Relaxed structures from a DFT study of ZnO (P63mc)

They can include metastable forms, forms that only their symmetry keeps from distorting, and reference structures, such as a clean host or a free molecule. Many lattices were held, and may come from another functional.

The perfect crystal (ZnO), relaxed in r2SCAN with the lattice free:
{"group": "P6_3mc", "cell": {"a": 3.241, "c": 5.22}, "sites": [["O", "2b", "1/3", "2/3", 0.3793], ["Zn", "2b", "1/3", "2/3", 0.9997]]}
